Relaxed structures: Sr2Fe2OSe2F2

In Sr2Fe2OSe2F2, the spins of the Fe atoms were started parallel, alternating in sign from one plane of Fe to the next, or absent. The atoms, the lattice and the sizes of the moments relaxed in each state.

Sr2Fe2OSe2F2 (I4/mmm), spins ferromagnetic, relaxed in PBEsol (GPAW):
{"group": "I4/mmm", "cell": {"a": 4.028, "c": 18.435}, "sites": [["F", "4d", 0, 0.5, 0.25], ["Fe", "4c", 0, 0.5, 0], ["O", "2a", 0, 0, 0], ["Se", "4e", 0, 0, 0.4047], ["Sr", "4e", 0, 0, 0.1735]]}

Sr2Fe2OSe2F2 (I4/mmm), spins ferromagnetic, relaxed in r2SCAN (VASP):
{"group": "I4/mmm", "cell": {"a": 4.075, "c": 18.731}, "sites": [["F", "4d", 0, 0.5, 0.25], ["Fe", "4c", 0, 0.5, 0], ["O", "2a", 0, 0, 0], ["Se", "4e", 0, 0, 0.4044], ["Sr", "4e", 0, 0, 0.1743]]}

Sr2Fe2OSe2F2 (I4/mmm), spins alternating (101) planes, relaxed in PBEsol (GPAW):
{"group": "I4/mmm", "cell": {"a": 4.004, "c": 18.348}, "sites": [["F", "4d", 0, 0.5, 0.25], ["Fe", "4c", 0, 0.5, 0], ["O", "2a", 0, 0, 0], ["Se", "4e", 0, 0, 0.4054], ["Sr", "4e", 0, 0, 0.1724]]}

Sr2Fe2OSe2F2 (I4/mmm), spins alternating (101) planes, relaxed in r2SCAN (VASP):
{"group": "I4/mmm", "cell": {"a": 4.07, "c": 18.756}, "sites": [["F", "4d", 0, 0.5, 0.25], ["Fe", "4c", 0, 0.5, 0], ["O", "2a", 0, 0, 0], ["Se", "4e", 0, 0, 0.4043], ["Sr", "4e", 0, 0, 0.1743]]}

Sr2Fe2OSe2F2 (I4/mmm), no spin, relaxed in PBEsol (GPAW):
{"group": "I4/mmm", "cell": {"a": 3.931, "c": 17.606}, "sites": [["F", "4d", 0, 0.5, 0.25], ["Fe", "4c", 0, 0.5, 0], ["O", "2a", 0, 0, 0], ["Se", "4e", 0, 0, 0.4125], ["Sr", "4e", 0, 0, 0.1673]]}

Sr2Fe2OSe2F2 (I4/mmm), no spin, relaxed in r2SCAN (VASP):
{"group": "I4/mmm", "cell": {"a": 4.013, "c": 17.597}, "sites": [["F", "4d", 0, 0.5, 0.25], ["Fe", "4c", 0, 0.5, 0], ["O", "2a", 0, 0, 0], ["Se", "4e", 0, 0, 0.4121], ["Sr", "4e", 0, 0, 0.1677]]}
